Relaxed structures: HfZr2TiO8

Films of HfZr2TiO8 with (010) faces were cut to different thicknesses. Each has the bulk's composition, and bare surfaces. Indices refer to the conventional cell of the ordered crystal (Cmmm). The in-plane lattice was held at the bulk's, and all atoms relaxed.

The (010) surface of HfZr2TiO8 (Cmmm), 3.4 Å film, relaxed in r2SCAN (VASP):
12
Lattice="6.7568 0 0 0 6.3521 0 0 0 15.5896" pbc="T T F"
O 0 1.667 6.565
O 0 4.685 6.565
Hf 0 0 7.795
O 2.13 0 7.795
O 4.627 0 7.795
Zr 3.378 1.607 7.795
Ti 0 3.176 7.795
O 2.118 3.176 7.795
O 4.639 3.176 7.795
Zr 3.378 4.745 7.795
O 0 1.667 9.024
O 0 4.685 9.024

The (010) surface of HfZr2TiO8 (Cmmm), 3.4 Å film, relaxed in PBE (Quantum ESPRESSO):
12
Lattice="6.8185 0 0 0 6.3763 0 0 0 15.5896" pbc="T T F"
O 0 1.682 6.556
O 0 4.694 6.556
Hf 0 0 7.795
O 2.154 0 7.795
O 4.665 0 7.795
Zr 3.409 1.615 7.795
Ti 0 3.188 7.795
O 2.142 3.188 7.795
O 4.677 3.188 7.795
Zr 3.409 4.761 7.795
O 0 1.682 9.034
O 0 4.694 9.034

The (010) surface of HfZr2TiO8 (Cmmm), 6.8 Å film, relaxed in r2SCAN (VASP):
24
Lattice="6.7568 0 0 0 6.3521 0 0 0 19.0106" pbc="T T F"
O 0 1.695 6.407
O 0 4.657 6.407
Ti 0 3.176 7.421
Hf 0 0 7.483
O 2.082 0 7.652
O 4.675 0 7.652
O 2.047 3.176 7.718
O 4.709 3.176 7.718
Zr 3.378 1.602 8.082
Zr 3.378 4.75 8.082
O 0 1.558 9.002
O 0 4.794 9.002
O 3.378 1.558 10.008
O 3.378 4.794 10.008
Zr 0 1.602 10.929
Zr 0 4.75 10.929
O 1.331 3.176 11.293
O 5.426 3.176 11.293
O 1.297 0 11.359
O 5.46 0 11.359
Hf 3.378 0 11.528
Ti 3.378 3.176 11.59
O 3.378 1.695 12.604
O 3.378 4.657 12.604

The (010) surface of HfZr2TiO8 (Cmmm), 6.8 Å film, relaxed in PBE (Quantum ESPRESSO):
24
Lattice="6.8185 0 0 0 6.3763 0 0 0 19.0106" pbc="T T F"
O 0 1.711 6.384
O 0 4.665 6.384
Ti 0 3.188 7.4
Hf 0 0 7.481
O 2.108 0 7.625
O 4.711 0 7.625
O 2.073 3.188 7.698
O 4.745 3.188 7.698
Zr 3.409 1.61 8.065
Zr 3.409 4.767 8.065
O 0 1.559 9.014
O 0 4.817 9.014
O 3.409 1.559 9.997
O 3.409 4.817 9.997
Zr 0 1.61 10.945
Zr 0 4.767 10.945
O 1.336 3.188 11.313
O 5.483 3.188 11.313
O 1.302 0 11.386
O 5.517 0 11.386
Hf 3.409 0 11.529
Ti 3.409 3.188 11.611
O 3.409 1.711 12.627
O 3.409 4.665 12.627

The (010) surface of HfZr2TiO8 (Cmmm), 10.3 Å film, relaxed in r2SCAN (VASP):
36
Lattice="6.7568 0 0 0 6.3521 0 0 0 22.4315" pbc="T T F"
O 0 1.685 6.565
O 0 4.668 6.565
O 2.102 0 7.635
O 4.655 0 7.635
Ti 0 3.176 7.575
Hf 0 0 7.714
O 2.082 3.176 7.651
O 4.675 3.176 7.651
Zr 3.378 1.611 7.936
Zr 3.378 4.741 7.936
O 0 1.583 9.139
O 0 4.769 9.139
O 3.378 1.64 9.922
O 3.378 4.713 9.922
O 1.362 0 11.216
Hf 3.378 0 11.216
O 5.394 0 11.216
Zr 0 1.599 11.216
O 1.455 3.176 11.216
Ti 3.378 3.176 11.216
O 5.302 3.176 11.216
Zr 0 4.754 11.216
O 3.378 1.64 12.509
O 3.378 4.713 12.509
O 0 1.583 13.292
O 0 4.769 13.292
Zr 3.378 1.611 14.496
Zr 3.378 4.741 14.496
Hf 0 0 14.718
O 2.102 0 14.797
O 4.655 0 14.797
O 2.082 3.176 14.781
O 4.675 3.176 14.781
Ti 0 3.176 14.857
O 0 1.685 15.867
O 0 4.668 15.867

The (010) surface of HfZr2TiO8 (Cmmm), 10.3 Å film, relaxed in PBE (Quantum ESPRESSO):
36
Lattice="6.8185 0 0 0 6.3763 0 0 0 22.4315" pbc="T T F"
O 0 1.702 6.523
O 0 4.675 6.523
Ti 0 3.188 7.532
O 2.129 0 7.594
O 4.69 0 7.594
O 2.11 3.188 7.611
O 4.708 3.188 7.611
Hf 0 0 7.696
Zr 3.409 1.62 7.911
Zr 3.409 4.757 7.911
O 0 1.585 9.131
O 0 4.791 9.131
O 3.409 1.651 9.906
O 3.409 4.725 9.906
O 1.37 0 11.216
Hf 3.409 0 11.216
O 5.449 0 11.216
Zr 0 1.604 11.216
O 1.469 3.188 11.216
Ti 3.409 3.188 11.216
O 5.349 3.188 11.216
Zr 0 4.772 11.216
O 3.409 1.651 12.525
O 3.409 4.725 12.525
O 0 1.585 13.3
O 0 4.791 13.3
Zr 3.409 1.62 14.52
Zr 3.409 4.757 14.52
Hf 0 0 14.736
O 2.129 0 14.838
O 4.69 0 14.838
O 2.11 3.188 14.821
O 4.708 3.188 14.821
Ti 0 3.188 14.9
O 0 1.702 15.909
O 0 4.675 15.909
